Crystal record: GaAl2Bi3 (P3m1)

GaAl2Bi3 was derived from GaAl2Sb3 (P3m1; itself made from AlSb by substitution) by replacing Sb by Bi.

VASP relaxed the cell in PBEsol, with PBE PAW potentials (Al, Ga_d, Bi_d), a 450 eV cutoff, Gaussian smearing of 0.1 eV. A copy was also relaxed with the machine-learned potential PET-MAD-S 1.6.

Computing times, on virtual CPUs of a shared server
Method | k-points | One run
PBEsol (VASP) | 9×9×3 | 93 s on 1 CPU
revTPSS (VASP) | 9×9×3 | 7.4 min on 4 CPUs
PET-MAD-S 1.6 | n/a | under 1 s on 1 CPU
One run is the wall time to compute the 6-atom cell from scratch, at fixed geometry with those k-points, plus any analysis of its bands, orbitals and charges, which differs between methods.

The density of states is a broadened average over interpolated bands, and can be 20% or more from the value at the Fermi level itself. The orbitals' densities at the program's own Fermi level add up to more than the PBEsol density of states. Two such values in three are over 10% too low, and some by half.

The crystal is trigonal, P3m1 (No. 156), with a = 4.489 Å, c = 10.975 Å. Its sites are Al 1a (0, 0, 0.0003), 1b (1/3, 2/3, 0.6659); Ga 1c (2/3, 1/3, 0.3333); Bi 1a (0, 0, 0.2510), 1c (2/3, 1/3, 0.5828), 1b (1/3, 2/3, 0.9167).

Property | Method and value
Formation energy (eV/atom) | PBEsol gives 0.089, PET-MAD-S 1.6 gives −0.010
Volume per atom (Å³) | PBEsol gives 31.92, PET-MAD-S 1.6 gives 32.30
Bulk modulus (GPa) | PBEsol gives 43, PET-MAD-S 1.6 gives 44
Density of states at E_F (states/eV per atom) | PBEsol gives 0.03
Shear modulus (GPa) | PBEsol gives 22, PET-MAD-S 1.6 gives 24
Highest phonon at Γ (cm⁻¹) | PBEsol gives 291, PET-MAD-S 1.6 gives 302

It has no band gap in PBEsol.

At 0 K, PBEsol finds no imaginary vibration at the zone centre. In PBEsol it is unstable against its elements.